Crystal record: CaCdC2O6 (P21/c)

CaCdC2O6 was built from CaCO3 (Pnma) by replacing 50% of the Ca by Cd in an ordered pattern.

How was it computed?
VASP relaxed the cell in r2SCAN, with PBE PAW potentials (C, O, Ca_sv, Cd), a 520 eV cutoff, Gaussian smearing of 0.02 eV. That geometry also served for the hybrid HSE06@PBE (GPAW).

Computing times, on virtual CPUs of a shared server
Method | k-points | One run
r2SCAN (VASP) | 3×3×5 | not given
r2SCAN (GPAW) | 3×3×5 | 8.3 min on 8 CPUs
mBJ (VASP) | 3×3×5 | not given
HSE06@PBE (GPAW) | 2×2×3 | 5.1 min on 4 CPUs
One run is the wall time to compute the 20-atom cell from scratch, at fixed geometry with those k-points, plus any analysis of its bands, orbitals and charges, which differs between methods.

The HSE06@PBE k-mesh misses a band edge, which was reached by a step of 0.09 eV along the r2SCAN bands. The formation energy's elemental references include diamond-cubic C.

What does the calculation predict?
Method | Band gap (eV) | Formation energy (eV/atom) | Volume per atom (Å³) | Harmonic-mean electron mass (m_e)
r2SCAN | 4.44 | −1.971 | 12.21 | 0.770
HSE06@PBE | 5.69 | n/a | n/a | n/a

In r2SCAN the gap is indirect; the valence edge is mainly O p; the conduction edge is mainly Cd s and O s.

What is known of its stability?
At 0 K, the machine-learned potential MACE-MPA-0 finds it unstable, with imaginary vibration in a supercell of 80 atoms (down to 34i cm⁻¹).

Where are the atoms?
The crystal is monoclinic (P21/c). Its primitive cell in POSCAR format:
CaCdC2O6
1.0
-6.5682 0 0
0 -8.3625 -0.0119
0 0.0065 4.445
C O Cd Ca
4 12 2 2
Direct
0.6325 0.247 0.0244
0.8675 0.747 0.5244
0.1325 0.253 0.4756
0.3675 0.753 0.9756
0.0395 0.2581 0.2203
0.3257 0.6149 0.0902
0.5395 0.2419 0.2797
0.6743 0.3851 0.9098
0.8164 0.6158 0.391
0.9605 0.7419 0.7797
0.1836 0.3842 0.609
0.1743 0.1149 0.5902
0.8257 0.8851 0.4098
0.6836 0.1158 0.891
0.3164 0.8842 0.109
0.4605 0.7581 0.7203
0.5 0 0.5
0 0.5 0
0 0 0
0.5 0.5 0.5